Relaxed structures: ZrSn2S4Se2

In ZrSn2S4Se2, a fraction x of the Sn atoms was replaced by Pt. Every composition used one cell of 9 atoms with 2 of these sites, and the atoms and the lattice relaxed.

ZrSn2S4Se2 (Cm), relaxed in r2SCAN+rVV10 (our DFT code):
{"group": "Cm", "cell": {"a": 13.675, "b": 3.719, "c": 8.97, "beta": 105.49}, "sites": [["S", "2a", 0.032, 0, 0.3069], ["S", "2a", 0.1303, 0.5, 0.0337], ["S", "2a", 0.302, 0, 0.358], ["S", "2a", 0.3617, 0, 0.9664], ["Se", "2a", 0.1943, 0.5, 0.6385], ["Se", "2a", 0.4809, 0.5, 0.6967], ["Sn", "2a", 0.1677, 0.5, 0.3267], ["Sn", "2a", 0.338, 0, 0.659], ["Zr", "2a", 0.4931, 0.5, 0.0141]]}

ZrSn2S4Se2 (Cm), relaxed in SCAN+rVV10 (VASP):
{"group": "Cm", "cell": {"a": 13.74, "b": 3.716, "c": 8.952, "beta": 105.41}, "sites": [["S", "2a", 0.0337, 0, 0.3092], ["S", "2a", 0.1284, 0.5, 0.0325], ["S", "2a", 0.3021, 0, 0.356], ["S", "2a", 0.3616, 0, 0.9679], ["Se", "2a", 0.1954, 0.5, 0.6384], ["Se", "2a", 0.4808, 0.5, 0.698], ["Sn", "2a", 0.1683, 0.5, 0.325], ["Sn", "2a", 0.3382, 0, 0.6567], ["Zr", "2a", 0.4916, 0.5, 0.0162]]}

ZrSn2S4Se2 (Cm), relaxed in rev-vdW-DF2 (CP2K):
{"group": "Cm", "cell": {"a": 13.453, "b": 3.767, "c": 8.983, "beta": 103.84}, "sites": [["S", "2a", 0.0273, 0, 0.3084], ["S", "2a", 0.1273, 0.5, 0.0284], ["S", "2a", 0.3076, 0, 0.3515], ["S", "2a", 0.3582, 0, 0.973], ["Se", "2a", 0.193, 0.5, 0.6394], ["Se", "2a", 0.4891, 0.5, 0.7036], ["Sn", "2a", 0.1683, 0.5, 0.3216], ["Sn", "2a", 0.3414, 0, 0.6544], ["Zr", "2a", 0.4878, 0.5, 0.0197]]}

ZrSnPtS4Se2 (Cm), relaxed in rVV10 (our DFT code):
{"group": "Cm", "cell": {"a": 13.343, "b": 3.728, "c": 9.036, "beta": 107.75}, "sites": [["Pt", "2a", 0.1566, 0.5, 0.3232], ["S", "2a", 0.029, 0, 0.3099], ["S", "2a", 0.1468, 0.5, 0.0401], ["S", "2a", 0.2805, 0, 0.355], ["S", "2a", 0.3674, 0, 0.9672], ["Se", "2a", 0.1811, 0.5, 0.6145], ["Se", "2a", 0.4874, 0.5, 0.6959], ["Sn", "2a", 0.3385, 0, 0.6675], ["Zr", "2a", 0.0126, 0, 0.0266]]}

ZrSnPtS4Se2 (Cm), relaxed in SCAN+rVV10 (VASP):
{"group": "Cm", "cell": {"a": 13.535, "b": 3.657, "c": 9.036, "beta": 109.86}, "sites": [["Pt", "2a", 0.3432, 0, 0.6755], ["S", "2a", 0.1315, 0.5, 0.0377], ["S", "2a", 0.2235, 0.5, 0.6413], ["S", "2a", 0.3537, 0, 0.9533], ["S", "2a", 0.4655, 0.5, 0.6912], ["Se", "2a", 0.0174, 0, 0.3033], ["Se", "2a", 0.316, 0, 0.3899], ["Sn", "2a", 0.1623, 0.5, 0.3329], ["Zr", "2a", 0.4869, 0.5, 0.975]]}

ZrSnPtS4Se2 (Cm), relaxed in rev-vdW-DF2 (CP2K):
{"group": "Cm", "cell": {"a": 13.408, "b": 3.689, "c": 8.926, "beta": 108.45}, "sites": [["Pt", "2a", 0.1548, 0.5, 0.32], ["S", "2a", 0.0299, 0, 0.311], ["S", "2a", 0.1474, 0.5, 0.0378], ["S", "2a", 0.2777, 0, 0.3518], ["S", "2a", 0.371, 0, 0.9724], ["Se", "2a", 0.1806, 0.5, 0.6146], ["Se", "2a", 0.4856, 0.5, 0.6954], ["Sn", "2a", 0.3375, 0, 0.6688], ["Zr", "2a", 0.0156, 0, 0.0282]]}

ZrPt2S4Se2 (Cm), relaxed in rVV10 (our DFT code):
{"group": "Cm", "cell": {"a": 11.885, "b": 3.682, "c": 10.117, "beta": 115.89}, "sites": [["Pt", "2a", 0.1698, 0.5, 0.3375], ["Pt", "2a", 0.3455, 0, 0.6777], ["S", "2a", 0.0003, 0, 0.7373], ["S", "2a", 0.1529, 0.5, 0.0886], ["S", "2a", 0.1959, 0.5, 0.5871], ["S", "2a", 0.3161, 0, 0.9099], ["Se", "2a", 0.004, 0, 0.2664], ["Se", "2a", 0.3351, 0, 0.4206], ["Zr", "2a", 0.4803, 0.5, 0.9748]]}

ZrPt2S4Se2 (Cm), relaxed in SCAN+rVV10 (VASP):
{"group": "Cm", "cell": {"a": 11.986, "b": 3.612, "c": 10.025, "beta": 117.08}, "sites": [["Pt", "2a", 0.1556, 0.5, 0.3237], ["Pt", "2a", 0.3293, 0, 0.6618], ["S", "2a", 0.0052, 0, 0.264], ["S", "2a", 0.1833, 0.5, 0.0945], ["S", "2a", 0.3011, 0, 0.4146], ["S", "2a", 0.347, 0, 0.9091], ["Se", "2a", 0.1697, 0.5, 0.5779], ["Se", "2a", 0.4897, 0.5, 0.7311], ["Zr", "2a", 0.0191, 0, 0.0233]]}

ZrPt2S4Se2 (Cm), relaxed in rev-vdW-DF2 (CP2K):
{"group": "Cm", "cell": {"a": 11.889, "b": 3.635, "c": 9.998, "beta": 116.52}, "sites": [["Pt", "2a", 0.1531, 0.5, 0.3197], ["Pt", "2a", 0.3303, 0, 0.6627], ["S", "2a", 0.1847, 0.5, 0.0902], ["S", "2a", 0.3028, 0, 0.4114], ["S", "2a", 0.3482, 0, 0.9125], ["S", "2a", 0.4993, 0.5, 0.2633], ["Se", "2a", 0.1651, 0.5, 0.5792], ["Se", "2a", 0.4956, 0.5, 0.7339], ["Zr", "2a", 0.021, 0, 0.0271]]}
